Relaxed structures: Hf3NbN4

The amount of Zr in Hf3NbN4 was varied, by putting it in place of one Hf atom in cells of 32 and 16 atoms. In each cell the atoms and the lattice relaxed.

Zr substituting for Hf in Hf3NbN4 (Pm-3m), 8.33% Zr, relaxed in PBE (Quantum ESPRESSO):
{"group": "I4/mmm", "cell": {"a": 9.039, "c": 9.039}, "sites": [["Hf", "2a", 0, 0, 0], ["Hf", "4c", 0, 0.5, 0], ["Hf", "16n", 0, 0.2492, 0.2513], ["N", "4d", 0, 0.5, 0.25], ["N", "4e", 0, 0, 0.2459], ["N", "8f", 0.25, 0.25, 0.25], ["N", "8i", 0, 0.2504, 0], ["N", "8j", 0, 0.2538, 0.5], ["Nb", "8h", 0.25, 0.25, 0], ["Zr", "2b", 0, 0, 0.5]]}

Zr substituting for Hf in Hf3NbN4 (Pm-3m), 16.7% Zr, relaxed in PBE (Quantum ESPRESSO):
{"group": "I4/mmm", "cell": {"a": 6.394, "c": 9.048}, "sites": [["Hf", "2a", 0, 0, 0], ["Hf", "8f", 0.25, 0.25, 0.25], ["N", "4d", 0, 0.5, 0.25], ["N", "4e", 0, 0, 0.2468], ["N", "8h", 0.2469, 0.2469, 0], ["Nb", "4c", 0, 0.5, 0], ["Zr", "2b", 0, 0, 0.5]]}
